Relaxed structures: Hf2SnS3Te3

In Hf2SnS3Te3, every Sn atom was replaced by Zr or Re. Each began in the structure of Hf2SnS3Te3, and the atoms and the lattice relaxed within its symmetry.

Hf2SnS3Te3 (P3m1), relaxed in r2SCAN+rVV10 (our DFT code):
{"group": "P3m1", "cell": {"a": 3.812, "c": 19.147}, "sites": [["Hf", "1a", 0, 0, 0.0002], ["Hf", "1a", 0, 0, 0.6677], ["S", "1b", "1/3", "2/3", 0.071], ["S", "1b", "1/3", "2/3", 0.4142], ["S", "1c", "2/3", "1/3", 0.9293], ["Sn", "1a", 0, 0, 0.3392], ["Te", "1b", "1/3", "2/3", 0.7629], ["Te", "1c", "2/3", "1/3", 0.2426], ["Te", "1c", "2/3", "1/3", 0.573]]}

Hf2SnS3Te3 (P3m1), relaxed in vdW-DF3-opt2 (Quantum ESPRESSO):
{"group": "P3m1", "cell": {"a": 3.784, "c": 19.049}, "sites": [["Hf", "1a", 0, 0, 0.6681], ["Hf", "1a", 0, 0, 0.9989], ["S", "1b", "1/3", "2/3", 0.0714], ["S", "1b", "1/3", "2/3", 0.4186], ["S", "1c", "2/3", "1/3", 0.9264], ["Sn", "1a", 0, 0, 0.3412], ["Te", "1b", "1/3", "2/3", 0.7651], ["Te", "1c", "2/3", "1/3", 0.2388], ["Te", "1c", "2/3", "1/3", 0.5715]]}

Hf2SnS3Te3 (P3m1), relaxed in LDA (VASP):
{"group": "P3m1", "cell": {"a": 3.716, "c": 18.588}, "sites": [["Hf", "1a", 0, 0, 0.6676], ["Hf", "1a", 0, 0, 0.9989], ["S", "1b", "1/3", "2/3", 0.0731], ["S", "1b", "1/3", "2/3", 0.4201], ["S", "1c", "2/3", "1/3", 0.9249], ["Sn", "1a", 0, 0, 0.3418], ["Te", "1b", "1/3", "2/3", 0.7666], ["Te", "1c", "2/3", "1/3", 0.2379], ["Te", "1c", "2/3", "1/3", 0.5691]]}

Hf2ZrS3Te3 (P3m1), relaxed in r2SCAN+rVV10 (our DFT code):
{"group": "P3m1", "cell": {"a": 3.785, "c": 19.184}, "sites": [["Hf", "1a", 0, 0, 0.0015], ["Hf", "1a", 0, 0, 0.6687], ["S", "1b", "1/3", "2/3", 0.0729], ["S", "1b", "1/3", "2/3", 0.4091], ["S", "1c", "2/3", "1/3", 0.93], ["Te", "1b", "1/3", "2/3", 0.7641], ["Te", "1c", "2/3", "1/3", 0.2403], ["Te", "1c", "2/3", "1/3", 0.5731], ["Zr", "1a", 0, 0, 0.3403]]}

Hf2ZrS3Te3 (P3m1), relaxed in rVV10 (our DFT code):
{"group": "P3m1", "cell": {"a": 3.814, "c": 19.166}, "sites": [["Hf", "1a", 0, 0, 0.0017], ["Hf", "1a", 0, 0, 0.6689], ["S", "1b", "1/3", "2/3", 0.0743], ["S", "1b", "1/3", "2/3", 0.4099], ["S", "1c", "2/3", "1/3", 0.9288], ["Te", "1b", "1/3", "2/3", 0.7665], ["Te", "1c", "2/3", "1/3", 0.2382], ["Te", "1c", "2/3", "1/3", 0.5712], ["Zr", "1a", 0, 0, 0.3404]]}

Hf2ZrS3Te3 (P3m1), relaxed in vdW-DF3-opt2 (Quantum ESPRESSO):
{"group": "P3m1", "cell": {"a": 3.756, "c": 18.985}, "sites": [["Hf", "1a", 0, 0, 0.0016], ["Hf", "1a", 0, 0, 0.6687], ["S", "1b", "1/3", "2/3", 0.0749], ["S", "1b", "1/3", "2/3", 0.411], ["S", "1c", "2/3", "1/3", 0.928], ["Te", "1b", "1/3", "2/3", 0.7664], ["Te", "1c", "2/3", "1/3", 0.2382], ["Te", "1c", "2/3", "1/3", 0.5709], ["Zr", "1a", 0, 0, 0.3403]]}

Hf2ReS3Te3 (P3m1), unstable to distortion according to a learned potential, relaxed in rVV10 (our DFT code):
{"group": "P3m1", "cell": {"a": 3.759, "c": 18.759}, "sites": [["Hf", "1a", 0, 0, 0.0051], ["Hf", "1a", 0, 0, 0.6629], ["Re", "1a", 0, 0, 0.3487], ["S", "1b", "1/3", "2/3", 0.0809], ["S", "1b", "1/3", "2/3", 0.3964], ["S", "1c", "2/3", "1/3", 0.9294], ["Te", "1b", "1/3", "2/3", 0.7637], ["Te", "1c", "2/3", "1/3", 0.2509], ["Te", "1c", "2/3", "1/3", 0.5618]]}

Hf2ReS3Te3 (P3m1), unstable to distortion according to a learned potential, relaxed in vdW-DF3-opt2 (Quantum ESPRESSO):
{"group": "P3m1", "cell": {"a": 3.704, "c": 18.545}, "sites": [["Hf", "1a", 0, 0, 0.0048], ["Hf", "1a", 0, 0, 0.6625], ["Re", "1a", 0, 0, 0.3495], ["S", "1b", "1/3", "2/3", 0.0815], ["S", "1b", "1/3", "2/3", 0.3973], ["S", "1c", "2/3", "1/3", 0.9282], ["Te", "1b", "1/3", "2/3", 0.7636], ["Te", "1c", "2/3", "1/3", 0.2516], ["Te", "1c", "2/3", "1/3", 0.5611]]}

Hf2ReS3Te3 (P3m1), unstable to distortion according to a learned potential, relaxed in LDA (SIESTA):
{"group": "P3m1", "cell": {"a": 3.632, "c": 17.861}, "sites": [["Hf", "1a", 0, 0, 0.0048], ["Hf", "1a", 0, 0, 0.6628], ["Re", "1a", 0, 0, 0.35], ["S", "1b", "1/3", "2/3", 0.0842], ["S", "1b", "1/3", "2/3", 0.4005], ["S", "1c", "2/3", "1/3", 0.9256], ["Te", "1b", "1/3", "2/3", 0.7674], ["Te", "1c", "2/3", "1/3", 0.247], ["Te", "1c", "2/3", "1/3", 0.5577]]}
